Orthorhombic Ti2TaCu3 from first principles

This crystal was built from Ti2TaAl3 (Pmmm; itself made from TiAl by substitution) by replacing Al by Cu.

We optimised the atoms and lattice with plane-wave PBEsol in our DFT code, keeping the symmetry. For comparison we relaxed it with the hybrid HSE06 (our DFT code).

Computing times, on virtual CPUs of a shared AMD EPYC server
Method | k-points | One run
PBEsol (our DFT code) | 13×9×4 | 23 s on 1 CPU
r2SCAN (our DFT code) | 13×9×4 | 51 s on 1 CPU
r2SCAN-L (VASP) | 13×9×4 | not given
HSE06 (our DFT code) | 11×7×3 | 69 s on 2 CPUs
HSE12s (our DFT code) | 11×7×3 | 70 s on 2 CPUs
One run is the wall time to compute the 6-atom cell from scratch, at fixed geometry with those k-points, plus any analysis of its bands, orbitals and charges, which differs between methods.

PBEsol: This metal's shear constants change too much with the k-mesh or smearing to give. The plasma energy is the unscreened one, from the bands' slopes on the Fermi surface, which was sampled on a fine grid of its own, and not on the k-mesh. It is not the plasmon's energy, which is shifted by transitions between bands. Among metals that have been measured, Drude fits to optical data mostly come within 10% of such values for simple and noble metals. They are up to about 40% lower for transition metals and their compounds, and lower still for strongly correlated ones. The mean over directions is a root mean square. Spin-orbit coupling can matter with Ta: in tests on metals with 5d elements, it lowered the plasma energy by 5% typically and 17% at most. The resistivity is only the part that phonons cause in a perfect, ordered crystal, by the Boltzmann equation with harmonic phonons and no thermal expansion. In tests, half of 74 compounds measured 1.1 to 2 times r2SCAN's value, or 1.2 to 2.1 times PBEsol's, in part from their defects. A quarter measured more, carbides often several times as much, and a few about a third less than was computed. Spin-orbit coupling is left out, and can matter with Ta: in tests with Ta, W, Re, Ir and Pt, leaving it out put the resistivity 4 to 36% low. With a mean free path under about 3 nm a real metal's resistivity begins to saturate. That is left out, and may be why PBEsol puts titanium's and vanadium's about 25% high. The mean over directions is the inverse of the mean conductivity, and is near a polycrystal's value. HSE06 tends to make a metal's bands too wide and its moments too large, so a GGA is often nearer to measurement.

data_Ti2TaCu3
_symmetry_space_group_name_H-M 'Pmmm'
_symmetry_Int_Tables_number 47
_cell_length_a 2.694
_cell_length_b 3.822
_cell_length_c 8.134
_cell_angle_alpha 90
_cell_angle_beta 90
_cell_angle_gamma 90
loop_
_atom_site_label
_atom_site_fract_x
_atom_site_fract_y
_atom_site_fract_z
Cu1 0 0 0.3299
Cu2 0 0 0
Ti1 0.5 0.5 0.1654
Ta1 0.5 0.5 0.5

Formation energy (eV/atom): PBEsol gives −0.005, HSE06 gives 0.110
Volume per atom (Å³): PBEsol gives 13.95, HSE06 gives 14.55
Resistivity from phonons at 300 K (mean over directions), in μΩ cm: PBEsol gives 25.1
Drude plasma energy (mean over directions), in eV: PBEsol gives 5.97

It has no band gap in PBEsol. It has none in HSE06 or HSE12s either. With a finer grid through the Fermi surface, PBEsol gives a Drude plasma energy (mean over directions) of 5.83 eV. The force field EAM has no result, as it relaxes the crystal to another structure.

At 0 K, PBEsol finds no imaginary vibration in a supercell of 180 atoms, though r2SCAN in our DFT code finds an imaginary vibration in a supercell of 180 atoms, which may only come from too few k-points.